Relaxed structures: In4TeSeS2

Sheets with different numbers of (100) layers were taken from layered In4TeSeS2, stacked as in the bulk. Indices refer to the conventional cell of the ordered crystal (Cm). Each sheet stands free in vacuum, and its atoms and in-plane lattice relaxed.

In4TeSeS2 (Cm), relaxed in PBE+D3(BJ) (VASP):
{"group": "Cm", "cell": {"a": 17.043, "b": 4.033, "c": 6.959, "beta": 98.74}, "sites": [["In", "2a", 0.0013, 0, 0.9981], ["In", "2a", 0.3335, 0, 0.4506], ["In", "2a", 0.3361, 0.5, 0.9308], ["In", "2a", 0.4999, 0, 0.5116], ["S", "2a", 0.0687, 0, 0.6939], ["S", "2a", 0.2664, 0.5, 0.5827], ["Se", "2a", 0.0755, 0.5, 0.2016], ["Te", "2a", 0.2455, 0, 0.0731]]}

A sheet of In4TeSeS2 (Cm), 1 layer, relaxed in PBE+D3(BJ) (VASP):
8
Lattice="6.927 0 0 0 4.028 0 0 0 18.5581" pbc="T T F"
Te 6.805 0 6.436
S 3.348 2.014 6.888
In 2.235 0 7.998
In 5.617 2.014 8.011
In 2.227 0 10.796
In 5.649 2.014 10.804
S 3.353 2.014 11.919
Se 6.821 0 12.101

A sheet of In4TeSeS2 (Cm), 2 layers, relaxed in PBE+D3(BJ) (VASP):
16
Lattice="6.9421 0 0 0 4.0305 0 0 0 26.9805" pbc="T T F"
Te 6.822 0 6.436
S 3.351 2.015 6.865
In 2.248 0 7.985
In 5.616 2.015 7.995
In 2.243 0 10.785
In 5.647 2.015 10.785
S 3.354 2.015 11.917
Se 6.843 0 12.06
Te 5.521 2.015 14.924
S 2.072 0 15.289
In 0.972 2.015 16.414
In 4.314 0 16.47
In 0.957 2.015 19.218
In 4.357 0 19.256
S 2.06 0 20.366
Se 5.56 2.015 20.521
